Relaxed structures: CrSi2

A uniaxial stress strained CrSi2 along [0001]. Positive strain is tensile. The atoms and the rest of the lattice relaxed, so that the only stress is the imposed one.

CrSi2 (P6222), relaxed in MS1 (VASP):
{"group": "P6_222", "cell": {"a": 4.382, "c": 6.307}, "sites": [["Cr", "3c", 0, 0.5, "2/3"], ["Si", "6i", 0.1655, 0.3309, 0]]}

CrSi2 (P6222), -1.2% uniaxial strain along [0001], relaxed in r2SCAN (VASP):
{"group": "P6_222", "cell": {"a": 4.378, "c": 6.24}, "sites": [["Cr", "3c", 0, 0.5, "2/3"], ["Si", "6i", 0.1662, 0.3324, 0]]}

CrSi2 (P6222), -1.2% uniaxial strain along [0001], relaxed in PBEsol (VASP):
{"group": "P6_222", "cell": {"a": 4.379, "c": 6.24}, "sites": [["Cr", "3c", 0, 0.5, "2/3"], ["Si", "6i", 0.1666, 0.3332, 0]]}

CrSi2 (P6222), -1.2% uniaxial strain along [0001], relaxed in MS1 (VASP):
{"group": "P6_222", "cell": {"a": 4.395, "c": 6.232}, "sites": [["Cr", "3c", 0, 0.5, "2/3"], ["Si", "6i", 0.1656, 0.3312, 0]]}

CrSi2 (P6222), -2.4% uniaxial strain along [0001], relaxed in r2SCAN (VASP):
{"group": "P6_222", "cell": {"a": 4.39, "c": 6.165}, "sites": [["Cr", "3c", 0, 0.5, "2/3"], ["Si", "6i", 0.1663, 0.3326, 0]]}

CrSi2 (P6222), -2.4% uniaxial strain along [0001], relaxed in PBEsol (VASP):
{"group": "P6_222", "cell": {"a": 4.391, "c": 6.164}, "sites": [["Cr", "3c", 0, 0.5, "2/3"], ["Si", "6i", 0.1667, 0.3334, 0]]}

CrSi2 (P6222), -2.4% uniaxial strain along [0001], relaxed in MS1 (VASP):
{"group": "P6_222", "cell": {"a": 4.408, "c": 6.156}, "sites": [["Cr", "3c", 0, 0.5, "2/3"], ["Si", "6i", 0.1657, 0.3315, 0]]}

CrSi2 (P6222), -3.6% uniaxial strain along [0001], relaxed in r2SCAN (VASP):
{"group": "P6_222", "cell": {"a": 4.404, "c": 6.089}, "sites": [["Cr", "3c", 0, 0.5, "2/3"], ["Si", "6i", 0.1664, 0.3329, 0]]}

CrSi2 (P6222), -3.6% uniaxial strain along [0001], relaxed in PBEsol (VASP):
{"group": "P6_222", "cell": {"a": 4.405, "c": 6.088}, "sites": [["Cr", "3c", 0, 0.5, "2/3"], ["Si", "6i", 0.1669, 0.3337, 0]]}

CrSi2 (P6222), -3.6% uniaxial strain along [0001], relaxed in MS1 (VASP):
{"group": "P6_222", "cell": {"a": 4.421, "c": 6.08}, "sites": [["Cr", "3c", 0, 0.5, "2/3"], ["Si", "6i", 0.1659, 0.3318, 0]]}

CrSi2 (P6222), -3.6% uniaxial strain along [0001], other dimensions held, relaxed in r2SCAN (VASP):
{"group": "P6_222", "cell": {"a": 4.366, "c": 6.089}, "sites": [["Cr", "3c", 0, 0.5, "2/3"], ["Si", "6i", 0.1664, 0.3328, 0]]}

CrSi2 (P6222), -3.6% uniaxial strain along [0001], other dimensions held, relaxed in PBEsol (VASP):
{"group": "P6_222", "cell": {"a": 4.367, "c": 6.088}, "sites": [["Cr", "3c", 0, 0.5, "2/3"], ["Si", "6i", 0.1668, 0.3336, 0]]}

CrSi2 (P6222), -3.6% uniaxial strain along [0001], other dimensions held, relaxed in MS1 (VASP):
{"group": "P6_222", "cell": {"a": 4.382, "c": 6.08}, "sites": [["Cr", "3c", 0, 0.5, "2/3"], ["Si", "6i", 0.1659, 0.3318, 0]]}
